Relaxed structures: MgCdSeTe

The amount of Al in MgCdSeTe was varied, by putting it in place of one Mg atom in cells of 40 and 16 atoms. In each cell the atoms and the lattice relaxed.

MgCdSeTe (I212121), relaxed in TPSS (VASP):
{"group": "I2_12_12_1", "cell": {"a": 6.321, "b": 6.325, "c": 12.623}, "sites": [["Cd", "4c", 0, 0.25, 0.1302], ["Mg", "4c", 0, 0.25, 0.6391], ["Se", "4a", 0.2425, 0.5, 0.75], ["Te", "4b", 0.25, 0.0134, 0.5]]}

Al substituting for Mg in MgCdSeTe (I212121), 10% Al, relaxed in r2SCAN (our DFT code):
{"group": "C2", "cell": {"a": 19.857, "b": 12.518, "c": 14.043, "beta": 134.91}, "sites": [["Al", "2a", 0, 0.0131, 0], ["Cd", "2a", 0, 0.5189, 0], ["Cd", "2b", 0, 0.7812, 0.5], ["Cd", "4c", 0.1014, 0.0137, 0.7996], ["Cd", "4c", 0.1016, 0.2816, 0.3003], ["Cd", "4c", 0.1981, 0.519, 0.5948], ["Cd", "4c", 0.1985, 0.7832, 0.0961], ["Mg", "2b", 0, 0.2886, 0.5], ["Mg", "4c", 0.0975, 0.7918, 0.2973], ["Mg", "4c", 0.0998, 0.5104, 0.7997], ["Mg", "4c", 0.1996, 0.2861, 0.1021], ["Mg", "4c", 0.2005, 0.0122, 0.6024], ["Se", "4c", 0.046, 0.3977, 0.3962], ["Se", "4c", 0.0542, 0.9011, 0.4036], ["Se", "4c", 0.1385, 0.9081, 0.1868], ["Se", "4c", 0.1527, 0.4001, 0.2005], ["Se", "4c", 0.2447, 0.398, 0.9985], ["Te", "4c", 0.0471, 0.6502, 0.8918], ["Te", "4c", 0.0498, 0.1427, 0.9088], ["Te", "4c", 0.1487, 0.152, 0.6959], ["Te", "4c", 0.1524, 0.6487, 0.7065], ["Te", "4c", 0.2464, 0.6526, 0.4888]]}

Al substituting for Mg in MgCdSeTe (I212121), 10% Al, relaxed in PBEsol (our DFT code):
{"group": "C2", "cell": {"a": 19.71, "b": 12.457, "c": 13.951, "beta": 134.93}, "sites": [["Al", "2b", 0, 0.8368, 0.5], ["Cd", "2a", 0, 0.5696, 0], ["Cd", "2b", 0, 0.3305, 0.5], ["Cd", "4c", 0.1023, 0.0673, 0.4044], ["Cd", "4c", 0.103, 0.8299, 0.9041], ["Cd", "4c", 0.1983, 0.3355, 0.3], ["Cd", "4c", 0.1984, 0.5694, 0.8001], ["Mg", "2a", 0, 0.0606, 0], ["Mg", "4c", 0.0977, 0.5634, 0.398], ["Mg", "4c", 0.0978, 0.3383, 0.8975], ["Mg", "4c", 0.1998, 0.8405, 0.2989], ["Mg", "4c", 0.1998, 0.0575, 0.7974], ["Se", "4c", 0.0474, 0.9421, 0.6878], ["Se", "4c", 0.0485, 0.45, 0.6996], ["Se", "4c", 0.1496, 0.449, 0.0973], ["Se", "4c", 0.1505, 0.9523, 0.1017], ["Se", "4c", 0.2472, 0.4519, 0.5011], ["Te", "4c", 0.0479, 0.1977, 0.1969], ["Te", "4c", 0.0538, 0.7015, 0.2059], ["Te", "4c", 0.1421, 0.7072, 0.5924], ["Te", "4c", 0.155, 0.2001, 0.6079], ["Te", "4c", 0.2427, 0.1977, 0.9893]]}

Al substituting for Mg in MgCdSeTe (I212121), 25% Al, relaxed in r2SCAN (our DFT code):
16
Lattice="-3.118 3.1168 6.1119 3.118 -3.1168 6.1119 6.4644 6.4616 0" pbc="T T T"
Cd 3.204 1.644 1.649
Mg 6.436 4.875 1.627
Se 1.527 0.029 2.983
Se 4.88 3.259 2.983
Mg 0.049 1.573 4.413
Cd 3.316 4.814 4.502
Te 4.687 0.207 6.149
Te 1.72 3.081 6.149
Te 7.948 3.271 6.07
Te 4.923 6.478 6.07
Al 3.204 1.644 7.838
Cd 6.436 4.875 7.957
Se 1.784 0.184 9.131
Se 4.623 3.104 9.131
Mg 3.241 4.831 10.525
Cd -0.026 1.59 10.614

Al substituting for Mg in MgCdSeTe (I212121), 25% Al, relaxed in PBEsol (our DFT code):
16
Lattice="-3.1057 3.1136 6.143 3.1057 -3.1136 6.143 6.3332 6.3494 0" pbc="T T T"
Cd 3.151 1.603 1.655
Mg 6.318 4.777 1.672
Se 1.528 0.02 3.031
Se 4.775 3.186 3.031
Mg 0.035 1.573 4.428
Cd 3.216 4.725 4.529
Te 7.851 3.164 6.107
Te 4.785 6.391 6.107
Te 4.638 0.158 6.203
Te 1.665 3.047 6.203
Al 3.151 1.603 7.884
Cd 6.318 4.777 7.85
Se 1.694 0.13 9.173
Se 4.608 3.075 9.173
Mg 3.162 4.746 10.571
Cd -0.019 1.594 10.672

Al substituting for Mg in MgCdSeTe (I212121), 25% Al, relaxed in TPSS (VASP):
16
Lattice="-3.1506 3.1475 6.1781 3.1506 -3.1475 6.1781 6.4841 6.4774 0" pbc="T T T"
Cd 3.219 1.642 1.657
Mg 6.461 4.881 1.659
Se 1.534 0.025 3.025
Se 4.905 3.26 3.025
Mg 0.048 1.587 4.454
Cd 3.322 4.829 4.554
Te 7.997 3.247 6.137
Te 4.926 6.515 6.137
Te 4.715 0.195 6.226
Te 1.723 3.089 6.226
Al 3.219 1.642 7.92
Cd 6.461 4.881 7.988
Se 1.797 0.175 9.238
Se 4.641 3.109 9.238
Mg 3.239 4.845 10.633
Cd -0.034 1.602 10.732
